Relaxed structures: K2PtBr6

Films of K2PtBr6 with (111) faces were cut to different thicknesses. Each has the bulk's composition, and bare surfaces. The in-plane lattice was held at the bulk's, and all atoms relaxed.

K2PtBr6 (Fm-3m), relaxed in LDA (Quantum ESPRESSO):
{"group": "Fm-3m", "cell": {"a": 9.96}, "sites": [["Br", "24e", 0, 0, 0.246], ["K", "8c", 0.25, 0.25, 0.25], ["Pt", "4a", 0, 0, 0]]}

The (111) surface of K2PtBr6 (Fm-3m), 5.8 Å film, relaxed in r2SCAN (VASP):
9
Lattice="7.3348 0 0 -3.6674 6.3522 0 0 0 15.8842" pbc="T T F"
Br -1.755 3.221 6.498
Br 1.755 3.221 6.498
Br 0 6.262 6.498
K 0 0 6.822
Pt 0 4.235 7.942
K 3.667 2.117 9.062
Br 0 2.208 9.386
Br -1.755 5.248 9.386
Br 1.755 5.248 9.386

The (111) surface of K2PtBr6 (Fm-3m), 5.8 Å film, relaxed in LDA (Quantum ESPRESSO):
9
Lattice="7.0427 0 0 -3.5213 6.0991 0 0 0 15.8842" pbc="T T F"
Br -1.732 3.066 6.518
Br 1.732 3.066 6.518
Br 0 6.066 6.518
K 0 0 6.831
Pt 0 4.066 7.942
K 3.521 2.033 9.053
Br 0 2.066 9.366
Br -1.732 5.066 9.366
Br 1.732 5.066 9.366

The (111) surface of K2PtBr6 (Fm-3m), 5.8 Å film, relaxed in PBE (CP2K):
9
Lattice="7.4736 0 0 -3.7368 6.4723 0 0 0 15.8842" pbc="T T F"
Br -1.768 3.294 6.484
Br 1.768 3.294 6.484
Br 0 6.356 6.484
K 0 0 6.846
Pt 0 4.315 7.942
K 3.737 2.157 9.038
Br 0 2.273 9.401
Br -1.768 5.336 9.401
Br 1.768 5.336 9.401

The (111) surface of K2PtBr6 (Fm-3m), 11.5 Å film, relaxed in r2SCAN (VASP):
18
Lattice="7.3348 0 0 -3.6674 6.3522 0 0 0 21.6525" pbc="T T F"
Br -1.767 3.214 6.4
Br 1.767 3.214 6.4
Br 0 6.276 6.4
K 0 0 6.696
Pt 0 4.235 7.814
K 3.667 2.117 9.265
Br 0 2.218 9.276
Br -1.746 5.243 9.276
Br 1.746 5.243 9.276
Br 1.921 1.109 12.377
Br 5.414 1.109 12.377
Br 3.667 4.134 12.377
K 0 4.235 12.387
Pt 3.667 2.117 13.838
K 0 0 14.957
Br 3.667 0.076 15.252
Br 1.9 3.138 15.252
Br 5.435 3.138 15.252

The (111) surface of K2PtBr6 (Fm-3m), 11.5 Å film, relaxed in LDA (Quantum ESPRESSO):
18
Lattice="7.0427 0 0 -3.5213 6.0991 0 0 0 21.6525" pbc="T T F"
Br -1.747 3.057 6.533
Br 1.747 3.057 6.533
Br 0 6.084 6.533
K 0 0 6.831
Pt 0 4.066 7.922
K 3.521 2.033 9.329
Br 0 2.083 9.371
Br -1.718 5.058 9.371
Br 1.718 5.058 9.371
Br 1.804 1.041 12.281
Br 5.239 1.041 12.281
Br 3.521 4.016 12.281
K 0 4.066 12.323
Pt 3.521 2.033 13.73
K 0 0 14.822
Br 3.521 0.015 15.119
Br 1.774 3.042 15.119
Br 5.269 3.042 15.119

The (111) surface of K2PtBr6 (Fm-3m), 11.5 Å film, relaxed in PBE (CP2K):
18
Lattice="7.4736 0 0 -3.7368 6.4723 0 0 0 21.6525" pbc="T T F"
Br -1.78 3.287 6.329
Br 1.78 3.287 6.329
Br 0 6.37 6.329
K 0 0 6.65
Pt 0 4.315 7.758
K 3.737 2.157 9.194
Br 0 2.281 9.229
Br -1.761 5.332 9.229
Br 1.761 5.332 9.229
Br 1.976 1.141 12.423
Br 5.498 1.141 12.423
Br 3.737 4.191 12.423
K 0 4.315 12.459
Pt 3.737 2.157 13.894
K 0 0 15.002
Br 3.737 0.103 15.324
Br 1.957 3.185 15.324
Br 5.516 3.185 15.324

The (111) surface of K2PtBr6 (Fm-3m), 17.3 Å film, relaxed in r2SCAN (VASP):
27
Lattice="7.3348 0 0 -3.6674 6.3522 0 0 0 27.4209" pbc="T T F"
Br -1.766 3.215 6.289
Br 1.766 3.215 6.289
Br 0 6.275 6.289
K 0 0 6.584
Pt 0 4.235 7.704
K 3.667 2.117 9.164
Br 0 2.219 9.166
Br -1.746 5.243 9.166
Br 1.746 5.243 9.166
K 0 4.235 12.239
Br 1.912 1.104 12.276
Br 5.423 1.104 12.276
Br 3.667 4.145 12.276
Pt 3.667 2.117 13.71
Br 3.667 0.09 15.145
Br 1.912 3.131 15.145
Br 5.423 3.131 15.145
K 0 0 15.182
Br 0 2.016 18.255
K 3.667 2.117 18.257
Br -1.921 5.344 18.255
Br 1.921 5.344 18.255
Pt 0 0 19.717
K 0 4.235 20.836
Br 1.766 1.02 21.132
Br 5.568 1.02 21.132
Br 3.667 4.312 21.132

The (111) surface of K2PtBr6 (Fm-3m), 17.3 Å film, relaxed in LDA (Quantum ESPRESSO):
27
Lattice="7.0427 0 0 -3.5213 6.0991 0 0 0 27.4209" pbc="T T F"
Br -1.748 3.057 6.533
Br 1.748 3.057 6.533
Br 0 6.084 6.533
K 0 0 6.827
Pt 0 4.066 7.921
K 3.521 2.033 9.348
Br 0 2.083 9.37
Br -1.717 5.058 9.37
Br 1.717 5.058 9.37
Br 1.79 1.033 12.293
Br 5.253 1.033 12.293
Br 3.521 4.032 12.293
K 0 4.066 12.284
Pt 3.521 2.033 13.71
K 0 0 15.137
Br 3.521 0.034 15.127
Br 1.79 3.033 15.127
Br 5.253 3.033 15.127
Br 0 1.983 18.051
K 3.521 2.033 18.073
Br -1.804 5.108 18.051
Br 1.804 5.108 18.051
Pt 0 0 19.5
K 0 4.066 20.594
Br 1.748 1.009 20.888
Br 5.295 1.009 20.888
Br 3.521 4.081 20.888

The (111) surface of K2PtBr6 (Fm-3m), 17.3 Å film, relaxed in PBE (CP2K):
27
Lattice="7.4736 0 0 -3.7368 6.4723 0 0 0 27.4209" pbc="T T F"
Br -1.779 3.287 6.17
Br 1.779 3.287 6.17
Br 0 6.37 6.17
K 0 0 6.489
Pt 0 4.315 7.598
K 3.737 2.157 9.065
Br 0 2.282 9.07
Br -1.761 5.332 9.07
Br 1.761 5.332 9.07
K 0 4.315 12.225
Br 1.967 1.136 12.265
Br 5.507 1.136 12.265
Br 3.737 4.201 12.265
Pt 3.737 2.157 13.71
K 0 0 15.195
Br 3.737 0.114 15.156
Br 1.967 3.179 15.156
Br 5.507 3.179 15.156
Br 0 2.033 18.351
K 3.737 2.157 18.356
Br -1.976 5.456 18.351
Br 1.976 5.456 18.351
Pt 0 0 19.823
K 0 4.315 20.932
Br 1.779 1.027 21.251
Br 5.694 1.027 21.251
Br 3.737 4.418 21.251
